Relaxed structures: SiC

In strained SiC, one Si atom in 16 was replaced by Al or Bi. All runs used one cell of 32 atoms, in which the atoms and the lattice normal to the strained plane relaxed.

Al substituting for Si in SiC (I-4m2), under +0.5% of biaxial strain in the (001) plane, 1 in 16, relaxed in PBE (VASP):
{"group": "I-42m", "cell": {"a": 8.803, "c": 8.776}, "sites": [["Al", "2a", 0, 0, 0], ["C", "8i", 0.124, 0.124, 0.3748], ["C", "8i", 0.1309, 0.1309, 0.8692], ["C", "16j", 0.1241, 0.3749, 0.124], ["Si", "2b", 0, 0, 0.5], ["Si", "4c", 0, 0.5, 0], ["Si", "8i", 0.2497, 0.2497, 0.4988], ["Si", "16j", 0.0011, 0.2502, 0.7498]]}
